Relaxed structures: ScAl3O6

The amount of N in ScAl3O6 was varied, by putting it in place of one O atom (site 2 of 2) in cells of 20 and 10 atoms. In each cell the atoms and the lattice relaxed.

ScAl3O6 (R3), relaxed in r2SCAN (VASP):
{"group": "R3", "cell": {"a": 4.914, "c": 13.219}, "sites": [["Al", "3a", 0, 0, 0.3482], ["Al", "3a", 0, 0, 0.6493], ["Al", "3a", 0, 0, 0.8542], ["O", "9b", 0.0226, 0.6757, 0.9213], ["O", "9b", 0.0634, 0.357, 0.4161], ["Sc", "3a", 0, 0, 0.1358]]}

N substituting for O (site 2 of 2) in ScAl3O6 (R3), 8.33% N, spin-polarized, relaxed in r2SCAN (VASP):
20
Lattice="-4.9159 -0.0184 0.0488 -2.442 4.2765 0.0415 2.5511 1.4021 -8.8861" pbc="T T T"
Al -2.368 4.253 -8.609
O -0.485 1.498 -7.756
O -3.403 2.99 -7.721
O -0.759 3.982 -7.744
Sc -2.371 1.39 -7.042
Al 0.086 2.827 -6.365
O 0.995 1.425 -5.514
O -1.556 2.716 -5.494
O -4.071 4.279 -5.413
Al -2.333 4.24 -4.628
Al -2.403 1.374 -4.242
O -0.812 1.17 -3.325
N -2.975 2.922 -3.272
O -5.87 4.412 -3.277
Sc -4.912 2.832 -2.513
Al -2.485 4.309 -1.892
O -4.192 1.468 -0.975
O -1.57 2.899 -1.021
O -4.115 4.194 -0.961
Al -2.47 1.425 -0.192

N substituting for O (site 2 of 2) in ScAl3O6 (R3), 8.33% N, spin-polarized, relaxed in PBEsol (VASP):
20
Lattice="-4.921 -0.0129 0.0419 -2.4493 4.2816 0.0383 2.5397 1.3996 -8.8839" pbc="T T T"
Al -2.384 4.256 -8.616
O -0.508 1.497 -7.755
O -3.418 2.986 -7.723
O -0.768 3.991 -7.744
Sc -2.387 1.394 -7.044
Al 0.073 2.827 -6.366
O 0.986 1.421 -5.514
O -1.577 2.714 -5.503
O -4.096 4.293 -5.422
Al -2.357 4.24 -4.635
Al -2.415 1.384 -4.241
O -0.817 1.18 -3.324
N -2.984 2.933 -3.275
O -5.892 4.417 -3.271
Sc -4.911 2.841 -2.527
Al -2.486 4.31 -1.896
O -4.199 1.479 -0.983
O -1.566 2.898 -1.025
O -4.127 4.195 -0.97
Al -2.473 1.427 -0.203

N substituting for O (site 2 of 2) in ScAl3O6 (R3), 16.7% N, spin-polarized, relaxed in r2SCAN (VASP):
10
Lattice="4.9223 0.0458 -0.1126 2.4212 -4.2958 -0.0871 0.1278 2.8474 -4.4388" pbc="T T T"
Al 2.564 1.415 -4.322
N 4.42 -1.331 -3.435
O 1.546 0.162 -3.42
O 4.171 1.206 -3.443
Sc 2.483 -1.434 -2.669
Al 4.906 0.065 -2.056
O 5.825 -1.363 -1.232
O 3.205 -2.826 -1.116
O 3.286 -0.063 -1.139
Al 4.949 -2.844 -0.36

N substituting for O (site 2 of 2) in ScAl3O6 (R3), 16.7% N, spin-polarized, relaxed in PBEsol (VASP):
10
Lattice="4.9273 0.0347 -0.0998 2.4333 -4.3025 -0.0835 0.1102 2.8451 -4.4313" pbc="T T T"
Al 2.557 1.414 -4.306
N 4.417 -1.341 -3.419
O 1.531 0.154 -3.395
O 4.169 1.203 -3.426
Sc 2.488 -1.437 -2.668
Al 4.915 0.049 -2.046
O 5.834 -1.383 -1.218
O 3.205 -2.83 -1.107
O 3.283 -0.079 -1.133
Al 4.953 -2.863 -0.354
